Cubic NbRuCu4 from first principles

This crystal was modelled from NbRhCu4 (F-43m) by replacing Rh by Ru.

The geometry is from r2SCAN (our DFT code, 500 eV cutoff) under symmetry constraints. Values from PBEsol (our DFT code) and the machine-learned potential MACE-MPA-0 follow a separate relaxation.

Computing times, on virtual CPUs of a shared AMD EPYC server
Method | k-points | One run
r2SCAN (our DFT code) | 10×10×10 | 56 s on 1 CPU
PBEsol (our DFT code) | 10×10×10 | 39 s on 1 CPU
M06-SX (VASP) | 8×8×8 | not given
MACE-MPA-0 | n/a | under 1 s on 1 CPU
One run is the wall time to compute the 6-atom cell from scratch, at fixed geometry with those k-points, plus any analysis of its bands, orbitals and charges, which differs between methods. M06-SX (VASP) takes its exact exchange from every second k-point along each axis.

The plasma energy is the unscreened one, from the bands' slopes on the Fermi surface, which was sampled on a fine grid of its own, and not on the k-mesh. It is not the plasmon's energy, which is shifted by transitions between bands. Among metals that have been measured, Drude fits to optical data mostly come within 10% of such values for simple and noble metals. They are up to about 40% lower for transition metals and their compounds, and lower still for strongly correlated ones. The resistivity is only the part that phonons cause in a perfect, ordered crystal, by the Boltzmann equation with harmonic phonons and no thermal expansion. In tests, half of 74 compounds measured 1.1 to 2 times r2SCAN's value, or 1.2 to 2.1 times PBEsol's, in part from their defects. A quarter measured more, carbides often several times as much, and a few about a third less than was computed.

The crystal is cubic, F-43m (No. 216), with a = 6.714 Å. Its sites are Cu 16e (0.125, 0.125, 0.625); Nb 4a (0, 0, 0); Ru 4c (1/4, 1/4, 1/4).

Property | r2SCAN | PBEsol | MACE-MPA-0
Formation energy (eV/atom) | −0.030 | −0.016 | 0.003
Volume per atom (Å³) | 12.61 | 12.44 | 12.98
Resistivity from phonons at 300 K (mean over directions), in μΩ cm | 25.0 | 23.3 | n/a
Drude plasma energy (mean over directions), in eV | 3.16 | 3.21 | n/a

It has no band gap in r2SCAN. It has none in M06-SX either.

At 0 K, r2SCAN finds no imaginary vibration in a supercell of 162 atoms.